Computed properties of AuAlSnS4 (I-4)

AuAlSnS4 was derived from AgAlSnSe4 (I-4) by replacing Se by S, then replacing Ag by Au.

HSE06: hybrid DFT (our DFT code), gave the structure
r2SCAN: meta-GGA DFT (our DFT code), relaxed for itself
r2SCAN+SOC: meta-GGA DFT (our DFT code), relaxed for itself

Computing times, on virtual CPUs of a shared Intel Xeon server
Method | k-points | One run
HSE06 (our DFT code) | 3×3×3 | 2.2 min on 1 CPU
r2SCAN (our DFT code) | 6×6×6 | 2.6 min on 1 CPU
SCAN+rVV10 (VASP) | 6×6×6 | not given
r2SCAN+SOC (our DFT code) | 6×6×6 | 2.4 min on 2 CPUs
HISS (our DFT code) | 3×3×3 | 2.3 min on 1 CPU
RPA@r2SCAN (VASP) | n/a | not given
One run is the wall time to compute the 7-atom cell from scratch, at fixed geometry with those k-points, plus any analysis of its bands, orbitals and charges, which differs between methods. Semilocal runs correct the energies, forces and stresses of HSE06 (our DFT code) and HISS (our DFT code) for a coarse k-mesh, and a single run's time leaves them out. The RPA's time for a cell covers about twenty starts of its program, on the primitive cell and several k-meshes, which count as one run.

The formation energy's elemental references include the S8 molecule. The HSE06 k-mesh is coarse, which can put its gap about 0.05 eV off.

data_AuAlSnS4
_symmetry_space_group_name_H-M 'I-4'
_symmetry_Int_Tables_number 82
_cell_length_a 5.69
_cell_length_b 5.69
_cell_length_c 10.304
_cell_angle_alpha 90
_cell_angle_beta 90
_cell_angle_gamma 90
loop_
_atom_site_label
_atom_site_fract_x
_atom_site_fract_y
_atom_site_fract_z
Al1 0.5 0 0.25
S1 0.2661 0.2503 0.1383
Au1 0 0 0
Sn1 0 0 0.5

Al has 4 S at 2.26 Å; Sn has 4 S at 2.41 Å; Au has 4 S at 2.52 Å.

Property | Method and value
Band gap (eV) | HSE06 gives 2.13, r2SCAN gives 1.45, r2SCAN+SOC gives 1.37
Formation energy (eV/atom) | HSE06 gives −0.585, r2SCAN gives −0.623, r2SCAN+SOC gives −0.617
Volume per atom (Å³) | HSE06 gives 23.82, r2SCAN gives 23.63, r2SCAN+SOC gives 23.52
Harmonic-mean electron mass (m_e) | r2SCAN gives 0.229
Highest TO phonon at Γ (cm⁻¹) | HSE06 gives 445, r2SCAN gives 441

In HSE06 the gap is indirect. The hybrid HISS in our DFT code disagrees on the band gap, giving 2.71 eV.

At 0 K, HSE06 finds no imaginary vibration at the zone centre, though r2SCAN finds a vibration that is very soft or unstable. The RPA's numerical error is about 5 meV per atom in a crystal with a clear gap and 15 in one without, or at times three times that, so it doesn't resolve smaller differences. In RPA@r2SCAN (VASP), at the HSE06 geometry, this crystal's formation energy from the elements is −0.692 eV/atom.